MgBi2TiS6 (R3)

The starting structure is that of BiFeO3 (R3c), with O replaced by S and Fe replaced by equal parts of Mg and Ti in one ordered arrangement.

We optimised the atoms and lattice with plane-wave PBEsol in VASP, keeping the symmetry. We then ran G0W0@PBE (VASP) on the result. For comparison we relaxed it with the machine-learned potential PET-OMat-S.

Computing times, on virtual CPUs of a shared server
Method | k-points | One run
PBEsol (VASP) | 4×4×4 | not given
r2SCAN (GPAW) | 4×4×4 | 6.1 min on 2 CPUs
HSE06 (VASP) | 3×3×3 | not given
G0W0@PBE (VASP) | 2×2×2 | not given
PET-OMat-S | n/a | under 1 s on 1 CPU
One run is the wall time to compute the 10-atom cell from scratch, at fixed geometry with those k-points, plus any analysis of its bands, orbitals and charges, which differs between methods.

The G0W0@PBE k-mesh misses a band edge, which was reached by a step of 0.33 eV along the PBEsol bands. Spin-orbit coupling is left out of the properties listed below, though the crystal holds Bi. The formation energy's elemental references include the S8 molecule.

The crystal is trigonal (R3). Its primitive cell in POSCAR format:
MgBi2TiS6
1.0
3.3431 1.9302 5.7159
-3.3431 1.9302 5.7159
0 -3.8603 5.7159
Mg S Ti Bi
1 6 1 2
Direct
0.7152 0.7152 0.7152
0.0769 0.855 0.4263
0.855 0.4263 0.0769
0.4263 0.0769 0.855
0.5484 0.9529 0.3512
0.9529 0.3512 0.5484
0.3512 0.5484 0.9529
0.2139 0.2139 0.2139
0.5074 0.5074 0.5074
0.0067 0.0067 0.0067

Mg has 6 S at 2.52 to 2.65 Å; Ti has 6 S at 2.36 to 2.52 Å; Bi has 6 S at 2.73 to 2.85 Å.

At 0 K, PBEsol finds no imaginary vibration at the zone centre.

Property | Method and value
Band gap (eV) | PBEsol gives 0.80, G0W0@PBE gives 1.74
Formation energy (eV/atom) | PBEsol gives −0.840, PET-OMat-S gives −0.796
Volume per atom (Å³) | PBEsol gives 22.13, PET-OMat-S gives 23.19
Bulk modulus (GPa) | PET-OMat-S gives 53
Highest TO phonon at Γ (cm⁻¹) | PBEsol gives 342, PET-OMat-S gives 334

In PBEsol the gap is indirect; the valence edge is mainly S p; the conduction edge is mainly Ti d.